Ba2CN2Cl2 (C2/m)

This crystal was derived from Sr2CN2Cl2 (C2/m) by replacing Sr by Ba.

VASP relaxed the cell in r2SCAN, with PBE PAW potentials (C, N, Cl, Ba_sv_GW), a 520 eV cutoff, Gaussian smearing of 0.02 eV. That geometry also served for the hybrid HSE06 (VASP).

Computing times, on virtual CPUs of a shared Intel Xeon server
Method | k-points | One run
r2SCAN (VASP) | 6×6×3 | 6.2 min on 1 CPU
TPSSh (VASP) | 4×4×2 | 2.8 min on 8 CPUs
HSE06 (VASP) | 4×4×2 | 3.2 min on 8 CPUs
HSE06+BSE (VASP) | 7×7×4 | 54 min on 16 CPUs
One run is the wall time to compute the 7-atom cell from scratch, at fixed geometry with those k-points, plus any analysis of its bands, orbitals and charges, which differs between methods. The time of a method with +BSE in its name includes its semilocal bands and screening, but not the run whose gap it borrows.

The formation energy's elemental references include diamond-cubic C. For the thermal conductivity, force constants were fitted to randomly displaced supercells, with k-meshes of their own, for the phonons' Boltzmann equation with three-phonon, four-phonon and isotope scattering. The crystal is perfect, ordered and at its 0 K volume, and conduction and scattering by electrons are left out. With r2SCAN or PBEsol, half of about 90 measured crystals came within a fifth and nine in ten within a factor of 2, not counting the softest and most anharmonic, for which no value is given. Heat that tunnels between modes is added, by Wigner's formula. Where no program gave Born charges under r2SCAN, PBEsol's were used, which in eleven tests changed a value by up to 4%. A learned potential lacks long-range dipole forces, and is typically 10 to 25% from DFT.

Property | Method and value
Band gap (eV) | r2SCAN gives 4.43, HSE06 gives 5.16
Formation energy (eV/atom) | r2SCAN gives −1.860
Volume per atom (Å³) | r2SCAN gives 24.86
Mean lattice thermal conductivity at 300 K (W/(m K)) | r2SCAN gives 3.13

In r2SCAN the gap is indirect; the valence edge is mainly N p. GLLB-SC in the program GPAW has no result, as it didn't converge within the allowed steps. Excitons were added by the Bethe-Salpeter equation (HSE06+BSE, in VASP), on PBEsol bands moved rigidly to the gap of HSE06. In tests, such excitons' binding energies lay up to 35% above those of published calculations. The ions are held still. In a polar crystal their screening weakens the real binding, at times severalfold if it is well under 1 eV. The equation's k-mesh and limited bands can put its refractive index 5% off, or 10% near the absorption edge. HSE06's gap is often 1 to 3 eV too narrow in a wide-gap crystal, and about 1 eV in a thin film, which puts the excitons too low by as much, and an index up to 15% too high. In HSE06+BSE, the lowest direct exciton's binding energy is 1.28 eV, the lowest bright exciton's energy is 4.64 eV and the mean refractive index at 589 nm is 1.90. The binding energy counts from the smallest direct gap, and that exciton is dark or weak.

At 0 K, r2SCAN finds no imaginary vibration at the zone centre.

The crystal is monoclinic (C2/m). Its primitive cell in POSCAR format:
Ba2CN2Cl2
1.0
5.0111 -2.2919 0.024
5.0111 2.2919 0.024
-0.9932 0 7.5724
C N Cl Ba
1 2 2 2
Direct
0 0 0
0.1121 0.1121 0.949
0.8879 0.8879 0.051
0.3658 0.3658 0.65
0.6342 0.6342 0.35
0.322 0.322 0.2284
0.678 0.678 0.7716